Relaxed structures: Sr2MoO4

Hydrostatic pressure was applied to Sr2MoO4. The atoms and the lattice relaxed at each pressure.

Sr2MoO4 (I4/mmm), at 8 GPa, relaxed in PBEsol (VASP):
{"group": "I4/mmm", "cell": {"a": 3.825, "c": 12.596}, "sites": [["Mo", "2a", 0, 0, 0], ["O", "4c", 0, 0.5, 0], ["O", "4e", 0, 0, 0.1648], ["Sr", "4e", 0, 0, 0.3512]]}
